Relaxed structures: ZrSiN2F2

Films of ZrSiN2F2 with (010) faces were cut to different thicknesses. Each has the bulk's composition, and bare surfaces. Indices refer to the conventional cell of the ordered crystal (Fdd2). The in-plane lattice was held at the bulk's, and all atoms relaxed.

The (010) surface of ZrSiN2F2 (Fdd2), 4.9 Å film, relaxed in PBEsol (GPAW):
12
Lattice="5.6683 0.012 0 -2.4412 5.1157 0 0 0 17.1991" pbc="T T F"
F -1.059 3.778 6.181
N 4.091 0.931 6.636
Si -1.097 2.378 7.243
Zr 0.262 4.96 7.513
F 3.139 2.946 8
N 0.291 2.943 8.104
N 1.512 0.385 9.095
F 4.36 0.388 9.199
Zr 1.482 2.402 9.686
Si -2.318 4.935 9.956
N 2.87 3.489 10.563
F 0.161 1.22 11.019

The (010) surface of ZrSiN2F2 (Fdd2), 7.4 Å film, relaxed in PBEsol (GPAW):
18
Lattice="5.6683 0.012 0 -2.4412 5.1157 0 0 0 19.6587" pbc="T T F"
F -1.017 3.783 6.163
N 4.153 0.978 6.743
Si -1.06 2.44 7.303
Zr 0.252 5.016 7.496
F 3.19 3.054 8.046
N 0.275 3.044 8.178
N 1.502 0.613 8.991
F 1.908 4.859 9.112
Zr 1.488 2.643 9.829
Si -2.163 4.941 9.829
F -0.328 1.305 10.547
N 3.324 3.509 10.668
N 0.602 3.563 11.481
F 1.853 0.931 11.613
Zr -1.186 2.731 12.163
Si 0.569 5.028 12.355
N 4.142 0.96 12.916
F -0.623 4.408 13.496

The (010) surface of ZrSiN2F2 (Fdd2), 9.8 Å film, relaxed in PBEsol (GPAW):
24
Lattice="5.6683 0.012 0 -2.4412 5.1157 0 0 0 22.1183" pbc="T T F"
F -0.764 3.756 6.052
N 4.047 1.076 6.768
Si -1.082 2.521 7.272
Zr 0.261 5.009 7.534
F 3.231 3.425 7.789
N 0.215 3.022 8.259
N 1.393 0.557 8.945
F 1.798 4.956 9.168
Si -2.239 4.766 9.71
Zr 1.325 2.501 9.904
N 3.205 3.318 10.505
F -0.137 0.964 10.826
F 2.697 0.97 11.292
N 0.37 3.312 11.614
Zr 4.159 2.507 12.214
Si 0.595 4.772 12.409
F -1.036 4.95 12.951
N 4.228 0.563 13.173
N 3.05 3.028 13.859
F 0.397 3.419 14.329
Zr 3.095 5.015 14.584
Si 1.752 2.527 14.846
N 1.213 1.07 15.351
F 2.07 3.762 16.066
